Ag4Zn2Ge (Cmmm)

Ag4Zn2Ge was built from Ag4Zn2Al (Cmmm) by replacing Al by Ge.

Structure relaxed by r2SCAN in our DFT code. Relaxed separately: the hybrid HSE06 (our DFT code), PBEsol (our DFT code) and the machine-learned potential PET-OMat-S.

Computing times, on virtual CPUs of a shared Intel Xeon server
Method | k-points | One run
r2SCAN (our DFT code) | 7×7×9 | 2.2 min on 1 CPU
r2SCAN (VASP) | 7×7×9 | not given
PBEsol (our DFT code) | 7×7×9 | 91 s on 1 CPU
OFR2 (VASP) | 7×7×9 | not given
r2SCAN+SOC (our DFT code) | 7×7×9 | 2.8 min on 2 CPUs
HSE03 (our DFT code) | 6×6×7 | 81 s on 6 CPUs
HSE06 (our DFT code) | 6×6×7 | 83 s on 6 CPUs
PET-OMat-S | n/a | under 1 s on 1 CPU
One run is the wall time to compute the 7-atom cell from scratch, at fixed geometry with those k-points, plus any analysis of its bands, orbitals and charges, which differs between methods.

A machine-learned potential finds that this structure, once disturbed, distorts and gains at least 27 meV per atom. HSE06 tends to make a metal's bands too wide and its moments too large, so a GGA is often nearer to measurement. The density of states is a broadened average over interpolated bands, and can be 20% or more from the value at the Fermi level itself.

data_Ag4Zn2Ge
_symmetry_space_group_name_H-M 'Cmmm'
_symmetry_Int_Tables_number 65
_cell_length_a 7.187
_cell_length_b 7.986
_cell_length_c 4.219
_cell_angle_alpha 90
_cell_angle_beta 90
_cell_angle_gamma 90
loop_
_atom_site_label
_atom_site_fract_x
_atom_site_fract_y
_atom_site_fract_z
Ge1 0 0 0
Zn1 0 0.2159 0.5
Ag1 0.25 0.25 0
Ag2 0.3045 0 0.5

Property | r2SCAN | HSE06 | PBEsol | PET-OMat-S
Formation energy (eV/atom) | 0.089 | 0.057 | 0.058 | 0.049
Volume per atom (Å³) | 17.30 | 17.70 | 16.81 | 17.92
Bulk modulus (GPa) | n/a | n/a | 96 | 77
Density of states at E_F (states/eV per atom) | 0.16 | 0.15 | 0.19 | n/a
Shear modulus (GPa) | n/a | n/a | 32 | 20
Debye temperature from elasticity (K) | n/a | n/a | 246 | 197
Highest phonon at Γ (cm⁻¹) | n/a | n/a | 208 | 185

It has no band gap in r2SCAN. It has none in HSE03 or HSE06 either.

At 0 K, PBEsol finds no imaginary vibration at the zone centre, though PET-OMat-S finds it unstable, with imaginary vibration in a supercell of 56 atoms (down to 38i cm⁻¹). In r2SCAN it is unstable against its elements.